Al5N2P2As (I-4m2)

This crystal was modelled from In5N2P2As (I-4m2; itself made from InP by substitution) by replacing In by Al.

Structure relaxed by PBEsol in the program VASP. Relaxed separately: the machine-learned potential MACE-MPA-0.

Computing times, on virtual CPUs of a shared server
Method | k-points | One run
PBEsol (VASP) | 9×9×9 | 3 min on 1 CPU
MACE-MPA-0 | n/a | under 1 s on 1 CPU
One run is the wall time to compute the 10-atom cell from scratch, at fixed geometry with those k-points, plus any analysis of its bands, orbitals and charges, which differs between methods.

The density of states is a broadened average over interpolated bands, and can be 20% or more from the value at the Fermi level itself. The formation energy's elemental references include orthorhombic P.

The crystal is tetragonal (I-4m2). Its primitive cell in JSON:
{"lattice_angstrom": [[0.0, -3.6008, 0.0], [-3.6008, 0.0, 0.0], [1.8004, -1.8004, -12.4248]], "species": ["N", "N", "P", "P", "As", "Al", "Al", "Al", "Al", "Al"], "fractional": [[0.1519, 0.3481, 0.6962], [0.3481, 0.1519, 0.3038], [0.5582, 0.9418, 0.8836], [0.9418, 0.5582, 0.1164], [0.75, 0.75, 0.5], [0.8125, 0.1875, 0.375], [0.1875, 0.8125, 0.625], [0.6167, 0.3833, 0.7666], [0.0, 0.0, 0.0], [0.3833, 0.6167, 0.2334]]}

Formation energy (eV/atom): PBEsol gives −0.637, MACE-MPA-0 gives −0.702
Volume per atom (Å³): PBEsol gives 16.11, MACE-MPA-0 gives 16.21
Bulk modulus (GPa): MACE-MPA-0 gives 105
Density of states at E_F (states/eV per atom): PBEsol gives 0.06

It has no band gap in PBEsol.

At 0 K, MACE-MPA-0 finds no imaginary vibration in a supercell of 40 atoms.